Relaxed structures from a DFT study of Cd on Si's site in SiC (F-43m)

They can include metastable forms, forms that only their symmetry keeps from distorting, and reference structures, such as a clean host or a free molecule. Many lattices were held, and may come from another functional.

A supercell with the defect (32 C, 1 Cd and 31 Si atoms, charge +1, net moment 3 μB), relaxed in r2SCAN:
64
Lattice="0 8.7081 0 -8.7081 0 0 0 0 8.7081" pbc="T T T"
Si -4.354 0.001 0
Cd 0 0.001 0
Si -2.212 2.212 0.012
Si -4.354 4.355 0
Si 0 4.355 0
Si -6.497 6.497 0.012
C -3.269 1.091 1.091
C -5.425 3.284 1.096
C -1.091 3.269 1.091
C -7.618 5.44 1.091
C -3.283 5.426 1.096
C -5.439 7.618 1.091
C -7.454 1.254 1.254
C -1.253 7.455 1.253
Si -2.211 0.013 2.211
Si -4.353 2.183 2.182
Si -0.012 2.212 2.212
Si -6.526 4.356 2.182
Si -2.182 4.353 2.182
Si -8.696 6.497 2.211
Si -4.355 6.526 2.182
Si -6.497 8.696 2.212
C -5.425 1.096 3.283
C -1.091 1.091 3.269
C -7.613 3.284 3.283
C -3.267 3.268 3.267
C -5.441 5.442 3.267
C -1.096 5.426 3.283
C -7.618 7.618 3.269
C -3.283 7.613 3.283
Si -4.354 0.001 4.354
Si 0 0.001 4.354
Si -6.526 2.183 4.356
Si -2.182 2.183 4.353
Si -4.354 4.355 4.354
Si 0 4.355 4.354
Si -6.526 6.526 4.353
Si -2.182 6.526 4.355
C -7.618 1.091 5.439
C -3.283 1.096 5.425
C -5.441 3.268 5.441
C -1.096 3.284 5.425
C -7.613 5.426 5.425
C -3.267 5.442 5.441
C -5.425 7.613 5.425
C -1.091 7.618 5.439
Si -6.497 0.013 6.497
Si -8.696 2.212 6.497
Si -4.355 2.183 6.526
Si -6.526 4.353 6.526
Si -2.182 4.356 6.526
Si -4.353 6.526 6.526
Si -0.012 6.497 6.497
Si -2.211 8.696 6.497
C -1.254 1.254 7.455
C -7.455 7.455 7.455
C -5.439 1.091 7.618
C -7.618 3.269 7.618
C -3.283 3.284 7.613
C -5.425 5.426 7.613
C -1.091 5.44 7.618
C -3.269 7.618 7.618
Si -6.497 2.212 8.696
Si -2.211 6.497 8.696

A supercell with the defect (108 C, 1 Cd and 107 Si atoms, charge +1, net moment 3 μB), relaxed in r2SCAN:
216
Lattice="0 13.0622 0 -13.0622 0 0 0 0 13.0622" pbc="T T T"
Si -8.703 0 0
Si -4.36 0 0
Si -6.531 2.18 0
Si -2.216 2.215 0.01
Si -4.369 4.369 0.005
Si 0 4.359 0
Si -10.882 6.531 0
Si -6.531 6.532 0.002
Si -2.179 6.531 0
Si -8.693 8.693 0.005
Si 0 8.703 0
Si -10.847 10.847 0.01
Si -6.531 10.883 0
C -7.619 1.089 1.089
C -3.271 1.091 1.091
C -9.77 3.292 1.096
C -5.446 3.269 1.091
C -1.091 3.27 1.091
C -11.973 5.443 1.089
C -7.614 5.449 1.091
C -3.269 5.446 1.091
C -9.793 7.616 1.091
C -5.448 7.614 1.091
C -1.089 7.619 1.089
C -11.971 9.791 1.091
C -7.616 9.793 1.091
C -3.291 9.771 1.096
C -9.792 11.971 1.091
C -5.443 11.973 1.089
C -11.807 1.256 1.258
C -1.259 11.803 1.259
Si -6.531 0 2.179
Si -2.217 0.012 2.217
Si -8.697 2.183 2.182
Si -4.362 2.183 2.183
Si -0.01 2.215 2.216
Si -10.879 4.365 2.182
Si -6.531 4.358 2.18
Si -2.183 4.362 2.183
Si -8.704 6.531 2.18
Si -4.357 6.531 2.18
Si 0 6.531 2.179
Si -10.879 8.7 2.183
Si -6.531 8.705 2.18
Si -2.182 8.698 2.182
Si -13.05 10.846 2.217
Si -8.7 10.879 2.183
Si -4.365 10.88 2.182
Si -10.847 13.052 2.216
C -9.77 1.097 3.293
C -5.446 1.09 3.269
C -1.091 1.091 3.271
C -11.966 3.293 3.293
C -7.616 3.27 3.27
C -3.268 3.268 3.268
C -9.792 5.447 3.27
C -5.443 5.444 3.268
C -1.091 5.446 3.269
C -11.972 7.616 3.269
C -7.619 7.619 3.268
C -3.27 7.616 3.27
C -9.794 9.794 3.268
C -5.446 9.793 3.27
C -1.096 9.771 3.291
C -11.971 11.971 3.271
C -7.616 11.972 3.269
C -3.291 11.966 3.291
Si -4.369 0.004 4.369
Si 0 0 4.36
Si -10.88 2.183 4.365
Si -6.53 2.181 4.357
Si -2.183 2.183 4.362
Si -8.705 4.357 4.357
Si -4.357 4.357 4.357
Si -0.005 4.369 4.369
Si -10.881 6.532 4.357
Si -6.531 6.531 4.356
Si -2.18 6.531 4.357
Si -13.059 8.693 4.369
Si -8.705 8.706 4.357
Si -4.356 8.706 4.356
Si -10.879 10.879 4.362
Si -6.531 10.882 4.357
Si -2.182 10.88 4.365
Si -8.693 13.057 4.369
C -11.973 1.089 5.443
C -7.614 1.091 5.449
C -3.269 1.09 5.446
C -9.792 3.27 5.447
C -5.443 3.268 5.443
C -1.091 3.269 5.446
C -11.971 5.449 5.449
C -7.619 5.444 5.444
C -3.268 5.444 5.443
C -9.794 7.619 5.443
C -5.444 7.619 5.444
C -1.091 7.614 5.448
C -11.972 9.793 5.446
C -7.619 9.794 5.443
C -3.27 9.793 5.446
C -9.793 11.972 5.446
C -5.448 11.971 5.448
C -1.089 11.973 5.443
Si -10.882 0 6.531
Si -2.179 0 6.531
Si -8.705 2.181 6.532
Si -4.357 2.181 6.53
Si 0 2.18 6.531
Si -10.882 4.358 6.532
Si -6.531 4.356 6.531
Si -2.18 4.358 6.531
Si -8.706 6.531 6.531
Si -4.356 6.531 6.531
Si -0.002 6.532 6.531
Si -10.881 8.705 6.53
Si -6.531 8.706 6.531
Si -2.18 8.705 6.531
Si -8.704 10.882 6.531
Si -4.357 10.882 6.531
Si 0 10.883 6.531
Si -6.531 13.06 6.531
C -9.794 1.09 7.617
C -5.449 1.091 7.614
C -1.089 1.089 7.619
C -11.972 3.269 7.617
C -7.619 3.268 7.619
C -3.27 3.27 7.616
C -9.794 5.443 7.619
C -5.444 5.444 7.619
C -1.091 5.449 7.614
C -11.971 7.614 7.614
C -7.619 7.618 7.619
C -3.268 7.619 7.619
C -9.792 9.792 7.616
C -5.443 9.794 7.619
C -1.091 9.793 7.616
C -11.973 11.973 7.619
C -7.614 11.972 7.614
C -3.269 11.972 7.616
Si -8.693 0.003 8.693
Si 0 0 8.703
Si -10.88 2.183 8.701
Si -6.532 2.181 8.705
Si -2.182 2.183 8.697
Si -13.059 4.369 8.693
Si -8.706 4.357 8.706
Si -4.357 4.357 8.705
Si -10.882 6.53 8.705
Si -6.531 6.531 8.706
Si -2.18 6.531 8.704
Si -8.705 8.705 8.705
Si -4.357 8.706 8.705
Si -0.005 8.693 8.693
Si -10.879 10.88 8.697
Si -6.531 10.882 8.704
Si -2.183 10.879 8.7
Si -4.369 13.057 8.693
C -11.972 1.09 9.793
C -7.617 1.09 9.794
C -3.293 1.097 9.77
C -9.795 3.267 9.795
C -5.447 3.27 9.792
C -1.096 3.292 9.77
C -11.972 5.445 9.794
C -7.619 5.443 9.794
C -3.27 5.447 9.792
C -9.792 7.615 9.792
C -5.443 7.619 9.794
C -1.091 7.616 9.793
C -11.966 9.769 9.77
C -7.616 9.792 9.792
C -3.268 9.794 9.794
C -9.77 11.967 9.77
C -5.446 11.972 9.793
C -1.091 11.971 9.792
Si -10.847 0.008 10.847
Si -13.054 2.215 10.847
Si -0.01 10.847 10.847
Si -2.216 13.052 10.847
Si -6.531 0 10.882
Si -8.701 2.183 10.88
Si -4.365 2.183 10.88
Si -10.88 4.361 10.88
Si -6.532 4.358 10.882
Si -2.182 4.365 10.879
Si -8.705 6.53 10.882
Si -4.357 6.532 10.881
Si 0 6.531 10.882
Si -10.88 8.697 10.88
Si -6.53 8.705 10.881
Si -2.183 8.7 10.879
Si -8.697 10.88 10.879
Si -4.362 10.879 10.879
C -1.258 1.256 11.807
C -11.807 11.804 11.807
C -9.793 1.09 11.972
C -5.443 1.089 11.973
C -11.972 3.269 11.972
C -7.617 3.269 11.972
C -3.293 3.293 11.966
C -9.794 5.445 11.972
C -5.449 5.448 11.971
C -1.089 5.443 11.973
C -11.973 7.619 11.973
C -7.614 7.614 11.971
C -3.269 7.616 11.972
C -9.77 9.77 11.966
C -5.446 9.793 11.972
C -1.091 9.791 11.971
C -7.619 11.973 11.973
C -3.271 11.971 11.971
Si -2.217 10.846 13.05
Cd -13.059 0.003 13.059
Si -10.847 2.215 13.054
Si -8.693 4.369 13.059
Si -4.369 8.693 13.059

A supercell with the defect (32 C, 1 Cd and 31 Si atoms, charge +1, net moment 3 μB), relaxed in HSE06 with r2SCAN's correction to the forces for the k-mesh:
64
Lattice="0 8.6873 0 -8.6873 0 0 0 0 8.6873" pbc="T T T"
Cd 0.001 0.001 0
Si -2.207 2.209 0.013
Si -6.479 6.481 0.013
C -3.262 1.087 1.089
C -5.413 3.274 1.094
C -1.089 3.261 1.089
C -7.6 5.425 1.089
C -3.276 5.411 1.094
C -5.427 7.598 1.089
C -7.436 1.251 1.253
C -1.252 7.435 1.252
Si -2.207 0.014 2.207
Si -4.342 2.178 2.176
Si -0.013 2.209 2.207
Si -6.509 4.345 2.176
Si -2.177 4.344 2.177
Si -8.673 6.48 2.207
Si -4.344 6.511 2.177
Si -6.479 8.674 2.207
C -5.413 1.092 3.276
C -1.089 1.087 3.262
C -7.595 3.274 3.276
C -3.26 3.258 3.26
C -5.429 5.427 3.26
C -1.094 5.411 3.276
C -7.6 7.598 3.262
C -3.276 7.594 3.276
Si -8.686 0.001 4.343
Si -4.343 0.001 4.343
Si -6.509 2.178 4.343
Si -2.176 2.178 4.342
Si -8.686 4.345 4.343
Si -4.343 4.345 4.343
Si -6.509 6.511 4.342
Si -2.177 6.511 4.344
C -7.6 1.087 5.427
C -3.276 1.092 5.413
C -5.429 3.258 5.429
C -1.094 3.274 5.413
C -7.595 5.412 5.413
C -3.26 5.427 5.429
C -5.413 7.594 5.413
C -1.089 7.598 5.427
Si -6.478 0.015 6.478
Si -8.672 2.209 6.478
Si -4.343 2.178 6.509
Si -6.509 4.344 6.509
Si -2.176 4.345 6.509
Si -4.342 6.511 6.509
Si -0.013 6.481 6.479
Si -2.207 8.674 6.479
C -1.252 1.251 7.437
C -7.437 7.435 7.437
C -5.427 1.087 7.6
C -7.6 3.261 7.6
C -3.276 3.274 7.595
C -5.413 5.412 7.595
C -1.089 5.425 7.6
C -3.262 7.598 7.6
Si -4.343 0.001 8.686
Si -6.478 2.209 8.672
Si -8.686 4.345 8.686
Si -4.343 4.345 8.686
Si -2.207 6.48 8.673

A supercell with the defect (32 C, 1 Cd and 31 Si atoms, charge +1, net moment 3 μB), relaxed in PBEsol with r2SCAN's correction to the forces for the k-mesh:
64
Lattice="0 8.7165 0 -8.7165 0 0 0 0 8.7165" pbc="T T T"
Si -2.21 2.211 0.012
Si -4.357 4.359 0
Si -6.506 6.506 0.012
C -3.274 1.09 1.093
C -5.432 3.284 1.098
C -1.092 3.272 1.092
C -7.626 5.442 1.093
C -3.286 5.43 1.098
C -5.444 7.624 1.092
C -7.471 1.245 1.248
C -1.243 7.473 1.243
Si -2.207 0.013 2.206
Si -4.357 2.184 2.183
Si -0.012 2.211 2.21
Si -6.533 4.36 2.183
Si -2.182 4.359 2.182
Si -8.703 6.51 2.206
Si -4.357 6.534 2.182
Si -6.505 8.705 2.21
C -5.431 1.096 3.287
C -1.093 1.09 3.274
C -7.62 3.285 3.287
C -3.271 3.269 3.271
C -5.447 5.446 3.271
C -1.098 5.43 3.286
C -7.626 7.624 3.274
C -3.286 7.618 3.286
Si -8.716 0.001 4.357
Si -4.357 0 4.357
Si -6.532 2.184 4.358
Si -2.183 2.184 4.357
Si -4.357 4.359 4.357
Si 0 4.359 4.357
Si -6.533 6.534 4.357
Si -2.182 6.534 4.357
C -7.626 1.09 5.445
C -3.287 1.096 5.431
C -5.447 3.269 5.447
C -1.098 3.284 5.432
C -7.621 5.429 5.432
C -3.271 5.446 5.447
C -5.432 7.618 5.432
C -1.092 7.624 5.444
Si -6.506 0.013 6.506
Si -8.703 2.21 6.506
Si -4.358 2.184 6.532
Si -6.532 4.358 6.532
Si -2.183 4.36 6.533
Si -4.357 6.534 6.533
Si -0.012 6.506 6.505
Si -2.21 8.705 6.505
C -1.248 1.245 7.471
C -7.472 7.468 7.471
C -5.445 1.09 7.626
C -7.626 3.272 7.626
C -3.287 3.285 7.62
C -5.432 5.429 7.621
C -1.093 5.442 7.626
C -3.274 7.624 7.626
Cd -8.715 0.002 8.715
Si -4.357 0.001 8.716
Si -6.506 2.21 8.703
Si -8.716 4.359 8.716
Si -2.206 6.51 8.703
